ZnAgIn2Al6 (Amm2)

ZnAgIn2Al6 was built from ZnInGa3 (Cm) by replacing Ga by Al, then replacing 50% of the Zn by Ag in an ordered pattern.

How was it computed?
The geometry is from PBEsol (420 eV cutoff) under symmetry constraints. Values from the hybrid HSE06 and the machine-learned potential PET-MAD-S 1.6 follow a separate relaxation.

Computing times, on virtual CPUs of a shared AMD EPYC server
Method | k-points | One run
PBEsol | 6×6×6 | 51 s on 1 CPU
r2SCAN | 6×6×6 | 50 s on 1 CPU
HSEsol | 6×6×6 | 92 s on 6 CPUs
HSE06 | 6×6×6 | 81 s on 6 CPUs
PET-MAD-S 1.6 | n/a | under 1 s on 1 CPU
One run is the wall time to compute the 10-atom cell from scratch, at fixed geometry with those k-points, plus any analysis of its bands, orbitals and charges, which differs between methods.

HSE06 tends to make a metal's bands too wide and its moments too large, so a GGA is often nearer to measurement. The density of states is a broadened average over interpolated bands, and can be 20% or more from the value at the Fermi level itself.

Where are the atoms?
The crystal is orthorhombic (Amm2). Its primitive cell in extended XYZ format, in Å:
10
Lattice="5.6647 0 -0.0316 0 -5.6784 0 -0.0332 -2.8392 -5.9632" pbc="T T T"
Ag 5.599 -2.839 -5.963
Zn 2.766 -5.678 -5.948
Al 5.613 -2.839 -3.44
Al 2.78 -5.678 -3.466
Al 1.386 -1.424 -1.669
Al 4.194 -4.255 -1.685
Al 1.386 -4.255 -1.669
Al 4.194 -1.424 -1.685
In 2.772 -2.839 -4.816
In 5.605 -5.678 -4.791

What does the calculation predict?
Property | PBEsol | HSE06 | PET-MAD-S 1.6
Formation energy (eV/atom) | 0.075 | 0.080 | 0.092
Volume per atom (Å³) | 19.18 | 19.70 | 19.33
Bulk modulus (GPa) | 68 | 63 | n/a
Density of states within 0.4 eV of E_F (states/eV per atom) | 0.34 | 0.29 | n/a
Shear modulus (GPa) | 26 | 29 | n/a

It has no band gap in PBEsol. It has none in HSEsol or HSE06 either.

What is known of its stability?
At 0 K, PBEsol finds no imaginary vibration at the zone centre, though PET-MAD-S 1.6 finds it unstable, with imaginary vibration at the zone centre (down to 38i cm⁻¹). In PBEsol it is unstable against its elements.